Relaxed structures: Li2TaNbO6

In Li2TaNbO6, every Li atom was replaced by Na or K. Each began in the structure of Li2TaNbO6, and the atoms and the lattice relaxed within its symmetry.

Na2TaNbO6 (R3), relaxed in LDA (VASP):
{"group": "R3", "cell": {"a": 5.428, "c": 13.55}, "sites": [["Na", "3a", 0, 0, 0.2415], ["Na", "3a", 0, 0, 0.7411], ["Nb", "3a", 0, 0, 0.5019], ["O", "9b", 0.0043, 0.5739, 0.7617], ["O", "9b", 0.0051, 0.43, 0.2615], ["Ta", "3a", 0, 0, 0.0021]]}

K2TaNbO6 (R3m), relaxed in LDA (VASP):
{"group": "R3m", "cell": {"a": 5.6, "c": 13.72}, "sites": [["K", "3a", 0, 0, 0.2546], ["K", "3a", 0, 0, 0.7546], ["Nb", "3a", 0, 0, 0.5031], ["O", "9b", 0.0002, 0.5001, 0.7569], ["O", "9b", 0.0008, 0.5004, 0.2567], ["Ta", "3a", 0, 0, 0.0032]]}
